Relaxed structures: LiTcF6

One point defect at a time was put into LiTcF6: Li vacancy; Tc vacancy; H interstitial. The perfect cell has 32 atoms. Its lattice was held, and the atoms relaxed.

LiTcF6 (Fm-3m), relaxed in PBEsol (our DFT code):
{"group": "Fm-3m", "cell": {"a": 7.755}, "sites": [["F", "24e", 0, 0, 0.2588], ["Li", "4a", 0, 0, 0], ["Tc", "4b", 0, 0, 0.5]]}

LiTcF6 (Fm-3m), relaxed in r2SCAN+rVV10 (our DFT code):
{"group": "Fm-3m", "cell": {"a": 7.668}, "sites": [["F", "24e", 0, 0, 0.2562], ["Li", "4a", 0, 0, 0], ["Tc", "4b", 0, 0, 0.5]]}

LiTcF6 (Fm-3m), relaxed in r2SCAN-L (VASP):
{"group": "Fm-3m", "cell": {"a": 7.686}, "sites": [["F", "24e", 0, 0, 0.2555], ["Li", "4a", 0, 0, 0], ["Tc", "4b", 0, 0, 0.5]]}

A neutral Li vacancy in LiTcF6 (Fm-3m), 32-atom cell, relaxed in r2SCAN (our DFT code):
{"group": "Pm-3m", "cell": {"a": 7.718}, "sites": [["F", "6e", 0, 0, 0.265], ["F", "6f", 0.2582, 0.5, 0.5], ["F", "12h", 0, 0.2434, 0.5], ["Li", "3c", 0, 0.5, 0.5], ["Tc", "1b", 0.5, 0.5, 0.5], ["Tc", "3d", 0, 0, 0.5]]}

A neutral Li vacancy in LiTcF6 (Fm-3m), 32-atom cell, relaxed in PBEsol (our DFT code):
{"group": "Pm-3m", "cell": {"a": 7.755}, "sites": [["F", "6e", 0, 0, 0.2652], ["F", "6f", 0.2592, 0.5, 0.5], ["F", "12h", 0, 0.2416, 0.5], ["Li", "3c", 0, 0.5, 0.5], ["Tc", "1b", 0.5, 0.5, 0.5], ["Tc", "3d", 0, 0, 0.5]]}

A neutral Li vacancy in LiTcF6 (Fm-3m), 32-atom cell, relaxed in r2SCAN+rVV10 (our DFT code):
{"group": "Pm-3m", "cell": {"a": 7.668}, "sites": [["F", "6e", 0, 0, 0.2634], ["F", "6f", 0.2569, 0.5, 0.5], ["F", "12h", 0, 0.2446, 0.5], ["Li", "3c", 0, 0.5, 0.5], ["Tc", "1b", 0.5, 0.5, 0.5], ["Tc", "3d", 0, 0, 0.5]]}

A neutral Li vacancy in LiTcF6 (Fm-3m), 32-atom cell, relaxed in r2SCAN-L (VASP):
{"group": "Pm-3m", "cell": {"a": 7.686}, "sites": [["F", "6e", 0, 0, 0.2623], ["F", "6f", 0.256, 0.5, 0.5], ["F", "12h", 0, 0.2451, 0.5], ["Li", "3c", 0, 0.5, 0.5], ["Tc", "1b", 0.5, 0.5, 0.5], ["Tc", "3d", 0, 0, 0.5]]}

A neutral Tc vacancy in LiTcF6 (Fm-3m), 32-atom cell, relaxed in r2SCAN (our DFT code) (doubtful):
{"group": "Pm-3m", "cell": {"a": 7.718}, "sites": [["F", "6e", 0, 0, 0.2583], ["F", "6f", 0.2321, 0.5, 0.5], ["F", "12h", 0, 0.2364, 0.5], ["Li", "1a", 0, 0, 0], ["Li", "3c", 0, 0.5, 0.5], ["Tc", "3d", 0, 0, 0.5]]}

A neutral Tc vacancy in LiTcF6 (Fm-3m), 32-atom cell, relaxed in PBEsol (our DFT code):
{"group": "Pm-3m", "cell": {"a": 7.755}, "sites": [["F", "6e", 0, 0, 0.2597], ["F", "6f", 0.2301, 0.5, 0.5], ["F", "12h", 0, 0.2354, 0.5], ["Li", "1a", 0, 0, 0], ["Li", "3c", 0, 0.5, 0.5], ["Tc", "3d", 0, 0, 0.5]]}

A neutral Tc vacancy in LiTcF6 (Fm-3m), 32-atom cell, relaxed in r2SCAN+rVV10 (our DFT code):
{"group": "Pm-3m", "cell": {"a": 7.668}, "sites": [["F", "6e", 0, 0, 0.257], ["F", "6f", 0.2348, 0.5, 0.5], ["F", "12h", 0, 0.2378, 0.5], ["Li", "1a", 0, 0, 0], ["Li", "3c", 0, 0.5, 0.5], ["Tc", "3d", 0, 0, 0.5]]}

A neutral Tc vacancy in LiTcF6 (Fm-3m), 32-atom cell, relaxed in r2SCAN-L (VASP):
{"group": "Pm-3m", "cell": {"a": 7.686}, "sites": [["F", "6e", 0, 0, 0.2561], ["F", "6f", 0.2371, 0.5, 0.5], ["F", "12h", 0, 0.2392, 0.5], ["Li", "1a", 0, 0, 0], ["Li", "3c", 0, 0.5, 0.5], ["Tc", "3d", 0, 0, 0.5]]}

A neutral H interstitial in LiTcF6 (Fm-3m), 32-atom cell, relaxed in r2SCAN (our DFT code):
{"group": "P-43m", "cell": {"a": 7.718}, "sites": [["F", "12i", 0.0089, 0.2466, 0.2466], ["F", "12i", 0.2506, 0.2506, 0.4938], ["H", "1a", 0, 0, 0], ["Li", "4e", 0.2491, 0.2491, 0.7509], ["Tc", "4e", 0.2512, 0.2512, 0.2512]]}

A neutral H interstitial in LiTcF6 (Fm-3m), 32-atom cell, relaxed in PBEsol (our DFT code):
{"group": "P-43m", "cell": {"a": 7.755}, "sites": [["F", "12i", 0.0099, 0.2462, 0.2462], ["F", "12i", 0.2504, 0.2504, 0.4923], ["H", "1a", 0, 0, 0], ["Li", "4e", 0.2493, 0.2493, 0.7507], ["Tc", "4e", 0.2509, 0.2509, 0.2509]]}

A neutral H interstitial in LiTcF6 (Fm-3m), 32-atom cell, relaxed in r2SCAN+rVV10 (our DFT code):
{"group": "P-43m", "cell": {"a": 7.668}, "sites": [["F", "12i", 0.0077, 0.2466, 0.2466], ["F", "12i", 0.2506, 0.2506, 0.4953], ["H", "1a", 0, 0, 0], ["Li", "4e", 0.2489, 0.2489, 0.7511], ["Tc", "4e", 0.2513, 0.2513, 0.2513]]}

A neutral H interstitial in LiTcF6 (Fm-3m), 32-atom cell, relaxed in r2SCAN-L (VASP):
{"group": "P-43m", "cell": {"a": 7.686}, "sites": [["F", "12i", 0.0074, 0.247, 0.247], ["F", "12i", 0.2508, 0.2508, 0.4964], ["H", "1a", 0, 0, 0], ["Li", "4e", 0.2466, 0.2466, 0.7534], ["Tc", "4e", 0.2519, 0.2519, 0.2519]]}
